Relaxed structures: Ag2ZnSnS4

In Ag2ZnSnS4, one Sn atom in 4 was replaced by Si, Fe or Nb. All runs used one cell of 32 atoms, in which the atoms and the lattice relaxed.

Si substituting for Sn in Ag2ZnSnS4 (I-42m), 1 in 4, relaxed in r2SCAN:
{"group": "I-4m2", "cell": {"a": 7.664, "c": 24.367}, "sites": [["Ag", "16j", 0.2332, 0.2433, 0.377], ["S", "8i", 0, 0.234, 0.4507], ["S", "8i", 0, 0.2399, 0.6939], ["S", "8i", 0, 0.2482, 0.19], ["S", "8i", 0, 0.2524, 0.9405], ["Si", "2b", 0, 0, 0.5], ["Sn", "2a", 0, 0, 0], ["Sn", "2c", 0, 0.5, 0.25], ["Sn", "2d", 0, 0.5, 0.75], ["Zn", "4e", 0, 0, 0.2463], ["Zn", "4f", 0, 0.5, 0.5043]]}

Si substituting for Sn in Ag2ZnSnS4 (I-42m), 1 in 4, relaxed in PBEsol:
{"group": "I-4m2", "cell": {"a": 7.651, "c": 23.739}, "sites": [["Ag", "16j", 0.2357, 0.2435, 0.3771], ["S", "8i", 0, 0.2353, 0.4493], ["S", "8i", 0, 0.238, 0.6926], ["S", "8i", 0, 0.2471, 0.1882], ["S", "8i", 0, 0.2545, 0.9392], ["Si", "2b", 0, 0, 0.5], ["Sn", "2a", 0, 0, 0], ["Sn", "2c", 0, 0.5, 0.25], ["Sn", "2d", 0, 0.5, 0.75], ["Zn", "4e", 0, 0, 0.2459], ["Zn", "4f", 0, 0.5, 0.5037]]}

Si substituting for Sn in Ag2ZnSnS4 (I-42m), 1 in 4, relaxed in r2SCAN+rVV10:
{"group": "I-4m2", "cell": {"a": 7.612, "c": 24.3}, "sites": [["Ag", "16j", 0.2316, 0.2432, 0.377], ["S", "8i", 0, 0.2353, 0.4509], ["S", "8i", 0, 0.2391, 0.6937], ["S", "8i", 0, 0.2479, 0.1896], ["S", "8i", 0, 0.2523, 0.9399], ["Si", "2b", 0, 0, 0.5], ["Sn", "2a", 0, 0, 0], ["Sn", "2c", 0, 0.5, 0.25], ["Sn", "2d", 0, 0.5, 0.75], ["Zn", "4e", 0, 0, 0.2461], ["Zn", "4f", 0, 0.5, 0.5047]]}

Fe substituting for Sn in Ag2ZnSnS4 (I-42m), 1 in 4, spin-polarized, relaxed in r2SCAN:
{"group": "I-4m2", "cell": {"a": 7.693, "c": 24.227}, "sites": [["Ag", "16j", 0.2327, 0.2515, 0.3779], ["Fe", "2b", 0, 0, 0.5], ["S", "8i", 0, 0.2436, 0.6917], ["S", "8i", 0, 0.2444, 0.1918], ["S", "8i", 0, 0.2456, 0.4484], ["S", "8i", 0, 0.254, 0.9406], ["Sn", "2a", 0, 0, 0], ["Sn", "2c", 0, 0.5, 0.25], ["Sn", "2d", 0, 0.5, 0.75], ["Zn", "4e", 0, 0, 0.25], ["Zn", "4f", 0, 0.5, 0.5007]]}

Fe substituting for Sn in Ag2ZnSnS4 (I-42m), 1 in 4, spin-polarized, relaxed in PBEsol:
{"group": "I-4m2", "cell": {"a": 7.676, "c": 23.54}, "sites": [["Ag", "16j", 0.234, 0.2499, 0.3782], ["Fe", "2b", 0, 0, 0.5], ["S", "8i", 0, 0.2407, 0.6905], ["S", "8i", 0, 0.2421, 0.4486], ["S", "8i", 0, 0.2441, 0.1894], ["S", "8i", 0, 0.2564, 0.9395], ["Sn", "2a", 0, 0, 0], ["Sn", "2c", 0, 0.5, 0.25], ["Sn", "2d", 0, 0.5, 0.75], ["Zn", "4e", 0, 0, 0.2489], ["Zn", "4f", 0, 0.5, 0.5001]]}

Fe substituting for Sn in Ag2ZnSnS4 (I-42m), 1 in 4, spin-polarized, relaxed in r2SCAN+rVV10:
{"group": "I-4m2", "cell": {"a": 7.64, "c": 24.171}, "sites": [["Ag", "16j", 0.2312, 0.2522, 0.3778], ["Fe", "2b", 0, 0, 0.5], ["S", "8i", 0, 0.2432, 0.6913], ["S", "8i", 0, 0.2435, 0.1917], ["S", "8i", 0, 0.2463, 0.4486], ["S", "8i", 0, 0.2539, 0.94], ["Sn", "2a", 0, 0, 0], ["Sn", "2c", 0, 0.5, 0.25], ["Sn", "2d", 0, 0.5, 0.75], ["Zn", "4e", 0, 0, 0.2502], ["Zn", "4f", 0, 0.5, 0.5014]]}

Nb substituting for Sn in Ag2ZnSnS4 (I-42m), 1 in 4, spin-polarized, relaxed in r2SCAN:
{"group": "I-4m2", "cell": {"a": 7.78, "c": 24.108}, "sites": [["Ag", "16j", 0.2406, 0.2486, 0.3762], ["Nb", "2b", 0, 0, 0.5], ["S", "8i", 0, 0.2426, 0.6928], ["S", "8i", 0, 0.2459, 0.1916], ["S", "8i", 0, 0.2526, 0.4468], ["S", "8i", 0, 0.2533, 0.941], ["Sn", "2a", 0, 0, 0], ["Sn", "2c", 0, 0.5, 0.25], ["Sn", "2d", 0, 0.5, 0.75], ["Zn", "4e", 0, 0, 0.2488], ["Zn", "4f", 0, 0.5, 0.5023]]}

Nb substituting for Sn in Ag2ZnSnS4 (I-42m), 1 in 4, spin-polarized, relaxed in PBEsol:
{"group": "I-4m2", "cell": {"a": 7.768, "c": 23.476}, "sites": [["Ag", "16j", 0.2439, 0.2464, 0.376], ["Nb", "2b", 0, 0, 0.5], ["S", "8i", 0, 0.238, 0.6918], ["S", "8i", 0, 0.245, 0.1891], ["S", "8i", 0, 0.2492, 0.4452], ["S", "8i", 0, 0.2571, 0.94], ["Sn", "2a", 0, 0, 0], ["Sn", "2c", 0, 0.5, 0.25], ["Sn", "2d", 0, 0.5, 0.75], ["Zn", "4e", 0, 0, 0.2475], ["Zn", "4f", 0, 0.5, 0.5015]]}

Nb substituting for Sn in Ag2ZnSnS4 (I-42m), 1 in 4, spin-polarized, relaxed in r2SCAN+rVV10:
{"group": "I-4m2", "cell": {"a": 7.734, "c": 24.016}, "sites": [["Ag", "16j", 0.2396, 0.2485, 0.3762], ["Nb", "2b", 0, 0, 0.5], ["S", "8i", 0, 0.242, 0.6926], ["S", "8i", 0, 0.2455, 0.1914], ["S", "8i", 0, 0.2534, 0.9405], ["S", "8i", 0, 0.2537, 0.4467], ["Sn", "2a", 0, 0, 0], ["Sn", "2c", 0, 0.5, 0.25], ["Sn", "2d", 0, 0.5, 0.75], ["Zn", "4e", 0, 0, 0.2487], ["Zn", "4f", 0, 0.5, 0.5029]]}
